Relaxed structures: TaMoS2Se2

In strained TaMoS2Se2, one S atom in 8 was replaced by P, Cl or Sb. All runs used one cell of 24 atoms, in which the atoms and the lattice normal to the strained plane relaxed.

P substituting for S in TaMoS2Se2 (P-6m2), under -3% of biaxial strain in the (0001) plane (on the ordered crystal's own axes), 1 in 8, relaxed in PBE+D3(BJ) (VASP):
{"group": "P3m1", "cell": {"a": 6.372, "c": 12.339}, "sites": [["Mo", "1b", "1/3", "2/3", 0.4984], ["Mo", "3d", 0.3335, 0.1667, 0.4991], ["P", "1a", 0, 0, 0.3707], ["S", "1a", 0, 0, 0.6234], ["S", "3d", 0.0026, 0.5013, 0.6242], ["S", "3d", 0.5004, 0.0009, 0.3738], ["Se", "1b", "1/3", "2/3", 0.1446], ["Se", "1b", "1/3", "2/3", 0.8584], ["Se", "3d", 0.3305, 0.1653, 0.146], ["Se", "3d", 0.3338, 0.1669, 0.8564], ["Ta", "1a", 0, 0, 0.0004], ["Ta", "3d", 0.5011, 0.0023, 0.0019]]}

Cl substituting for S in TaMoS2Se2 (P-6m2), under -3% of biaxial strain in the (0001) plane (on the ordered crystal's own axes), 1 in 8, relaxed in PBE+D3(BJ) (VASP):
{"group": "P3m1", "cell": {"a": 6.372, "c": 12.39}, "sites": [["Cl", "1a", 0, 0, 0.3679], ["Mo", "1b", "1/3", "2/3", 0.5017], ["Mo", "3d", 0.337, 0.1685, 0.5005], ["S", "1a", 0, 0, 0.624], ["S", "3d", 0.0007, 0.5004, 0.3752], ["S", "3d", 0.5017, 0.0033, 0.6271], ["Se", "1b", "1/3", "2/3", 0.1439], ["Se", "1b", "1/3", "2/3", 0.8557], ["Se", "3d", 0.3332, 0.1666, 0.8567], ["Se", "3d", 0.334, 0.167, 0.143], ["Ta", "1a", 0, 0, 0.0001], ["Ta", "3d", 0.0013, 0.5006, 0.9998]]}

Sb substituting for S in TaMoS2Se2 (P-6m2), under -3% of biaxial strain in the (0001) plane (on the ordered crystal's own axes), 1 in 8, relaxed in PBE+D3(BJ) (VASP):
{"group": "P3m1", "cell": {"a": 6.372, "c": 12.539}, "sites": [["Mo", "1b", "1/3", "2/3", 0.5041], ["Mo", "3d", 0.3377, 0.1688, 0.5057], ["S", "1a", 0, 0, 0.6242], ["S", "3d", 0.0024, 0.5012, 0.6287], ["S", "3d", 0.5004, 0.0008, 0.381], ["Sb", "1a", 0, 0, 0.3448], ["Se", "1b", "1/3", "2/3", 0.1402], ["Se", "1b", "1/3", "2/3", 0.8573], ["Se", "3d", 0.3329, 0.1665, 0.1403], ["Se", "3d", 0.3329, 0.1665, 0.856], ["Ta", "1a", 0, 0, 0.999], ["Ta", "3d", 0.5006, 0.0012, 0.9984]]}
